Crystal record: Pd4Ni3Cu6Ga (R3)

The starting structure is that of Pd7Zn3Ga4 (R3), with the Pd on one of its sites replaced by Ni, the Ga on one of its sites replaced by Cu, and Zn replaced by Cu.

Method
VASP relaxed the atoms and the lattice in PBE, with PBE PAW potentials (Ni_pv, Cu, Ga_d, Pd), a 520 eV cutoff, Gaussian smearing of 0.1 eV and 6×6×6 k-points along the computed cell's own vectors. The spins are collinear and spin–orbit coupling is left out, so no moment has an orbital part. An atom's moment is the part within a sphere round it, so the atoms' moments needn't add up to the cell's.

Computing times, on virtual CPUs of a shared Intel Xeon server
Method | k-points | Work | Runs | Total CPU time
PBE (VASP) | 6×6×6 | 1 cell of 14 atoms, relaxed | 9 | 23 h
A total includes any relaxation, mostly from another method's geometry, and further runs for band edges, spin states, other properties or references, whose cells and meshes can differ.

A machine-learned potential finds that the relaxed structure, once disturbed, distorts and gains about 43 meV per atom or more. The PBE formation energy is against the pure elements, each relaxed by the same method, and has no fitted corrections. In a test on known compounds, such values lay typically 0.05 eV per atom from measured enthalpies, and over 0.18 in one case of ten. It doesn't show whether the crystal is stable against other compounds.

Structure
The crystal is trigonal, R3 (No. 146, hexagonal axes), with a = 11.097 Å, c = 5.129 Å. These and the sites are of the conventional cell, and the computed one has 14 atoms.

Element | Site | Position | Spin moment in PBE (μB)
Ni | 9b | 0.4346, 0.2941, 0.2002 | 0.00
Cu | 9b | 0.1431, 0.4345, 0.3043 | 0.00
Cu | 9b | 0.0878, 0.6266, 0.0374 | 0.00
Ga | 3a | 0, 0, 0.9504 | 0.00
Pd | 9b | 0.2299, 0.0400, 0.1352 | 0.00
Pd | 3a | 0, 0, 0.4573 | 0.00

Results
Property | Method and value
Net spin moment of the 14-atom cell | PBE gives 0.00 μB
Formation energy | PBE gives −0.078 eV/atom
Volume | PBE gives 13.02 Å³ per atom

In PBE the state given has no atom with a moment of 0.1 μB or more, and no gap or one of under 0.1 eV. Its spins started with sizes of 1.5 μB on Ni. The crystal was first relaxed from a start with parallel spins, and two other patterns of signs were then tried at that geometry. Both ended with much the same moments as the first. An order that wasn't tried may lie lower. The relaxation kept the symmetry of the atoms and their starting spins. Any distortions of under 0.02 Å were then averaged out.